Relaxed structures: Ti8CdCu3

A uniaxial stress strained Ti8CdCu3 along [001]. Positive strain is tensile. Indices refer to the conventional cell of the ordered crystal (C2/m). On the tetragonal axes of the simpler crystal in which Cd and Cu aren't told apart, [001] is of the type <111>. The atoms and the rest of the lattice relaxed, so that the only stress is the imposed one.

Ti8CdCu3 (C2/m), relaxed in PBEsol (VASP):
{"group": "C2/m", "cell": {"a": 8.251, "b": 8.238, "c": 5.869, "beta": 110.46}, "sites": [["Cd", "2a", 0, 0, 0], ["Cu", "2b", 0, 0.5, 0], ["Cu", "4e", 0.25, 0.25, 0], ["Ti", "4i", 0.1617, 0.5, 0.6764], ["Ti", "4i", 0.1722, 0, 0.663], ["Ti", "8j", 0.083, 0.2569, 0.3306]]}

Ti8CdCu3 (C2/m), -1.2% uniaxial strain along [001], relaxed in r2SCAN (VASP):
{"group": "C2/m", "cell": {"a": 8.412, "b": 8.402, "c": 5.81, "beta": 110.94}, "sites": [["Cd", "2a", 0, 0, 0], ["Cu", "2b", 0, 0.5, 0], ["Cu", "4e", 0.25, 0.25, 0], ["Ti", "4i", 0.162, 0.5, 0.6781], ["Ti", "4i", 0.1725, 0, 0.6641], ["Ti", "8j", 0.0827, 0.2571, 0.329]]}

Ti8CdCu3 (C2/m), -1.2% uniaxial strain along [001], relaxed in PBEsol (VASP):
{"group": "C2/m", "cell": {"a": 8.296, "b": 8.288, "c": 5.799, "beta": 110.67}, "sites": [["Cd", "2a", 0, 0, 0], ["Cu", "2b", 0, 0.5, 0], ["Cu", "4e", 0.25, 0.25, 0], ["Ti", "4i", 0.1616, 0.5, 0.6772], ["Ti", "4i", 0.1724, 0, 0.663], ["Ti", "8j", 0.083, 0.2571, 0.3302]]}

Ti8CdCu3 (C2/m), +1.2% uniaxial strain along [001], relaxed in r2SCAN (VASP):
{"group": "C2/m", "cell": {"a": 8.33, "b": 8.303, "c": 5.951, "beta": 110.56}, "sites": [["Cd", "2a", 0, 0, 0], ["Cu", "2b", 0, 0.5, 0], ["Cu", "4e", 0.25, 0.25, 0], ["Ti", "4i", 0.1621, 0.5, 0.6764], ["Ti", "4i", 0.1723, 0, 0.664], ["Ti", "8j", 0.0827, 0.2566, 0.3299]]}

Ti8CdCu3 (C2/m), +1.2% uniaxial strain along [001], relaxed in PBEsol (VASP):
{"group": "C2/m", "cell": {"a": 8.204, "b": 8.187, "c": 5.94, "beta": 110.24}, "sites": [["Cd", "2a", 0, 0, 0], ["Cu", "2b", 0, 0.5, 0], ["Cu", "4e", 0.25, 0.25, 0], ["Ti", "4i", 0.1617, 0.5, 0.6755], ["Ti", "4i", 0.172, 0, 0.663], ["Ti", "8j", 0.083, 0.2567, 0.3311]]}

Ti8CdCu3 (C2/m), +2.4% uniaxial strain along [001], relaxed in r2SCAN (VASP):
{"group": "C2/m", "cell": {"a": 8.288, "b": 8.253, "c": 6.021, "beta": 110.38}, "sites": [["Cd", "2a", 0, 0, 0], ["Cu", "2b", 0, 0.5, 0], ["Cu", "4e", 0.25, 0.25, 0], ["Ti", "4i", 0.1622, 0.5, 0.6756], ["Ti", "4i", 0.1721, 0, 0.6639], ["Ti", "8j", 0.0826, 0.2565, 0.3304]]}

Ti8CdCu3 (C2/m), +2.4% uniaxial strain along [001], relaxed in PBEsol (VASP):
{"group": "C2/m", "cell": {"a": 8.156, "b": 8.135, "c": 6.01, "beta": 110.02}, "sites": [["Cd", "2a", 0, 0, 0], ["Cu", "2b", 0, 0.5, 0], ["Cu", "4e", 0.25, 0.25, 0], ["Ti", "4i", 0.1618, 0.5, 0.6746], ["Ti", "4i", 0.1718, 0, 0.6631], ["Ti", "8j", 0.083, 0.2565, 0.3315]]}

Ti8CdCu3 (C2/m), +2.4% uniaxial strain along [001], other dimensions held, relaxed in r2SCAN (VASP):
{"group": "C2/m", "cell": {"a": 8.395, "b": 8.35, "c": 6.021, "beta": 111.19}, "sites": [["Cd", "2a", 0, 0, 0], ["Cu", "2b", 0, 0.5, 0], ["Cu", "4e", 0.25, 0.25, 0], ["Ti", "4i", 0.1623, 0.5, 0.6754], ["Ti", "4i", 0.1726, 0, 0.6642], ["Ti", "8j", 0.0822, 0.2566, 0.3304]]}

Ti8CdCu3 (C2/m), +2.4% uniaxial strain along [001], other dimensions held, relaxed in PBEsol (VASP):
{"group": "C2/m", "cell": {"a": 8.275, "b": 8.237, "c": 6.01, "beta": 110.91}, "sites": [["Cd", "2a", 0, 0, 0], ["Cu", "2b", 0, 0.5, 0], ["Cu", "4e", 0.25, 0.25, 0], ["Ti", "4i", 0.1619, 0.5, 0.6745], ["Ti", "4i", 0.1722, 0, 0.6632], ["Ti", "8j", 0.0825, 0.2566, 0.3316]]}
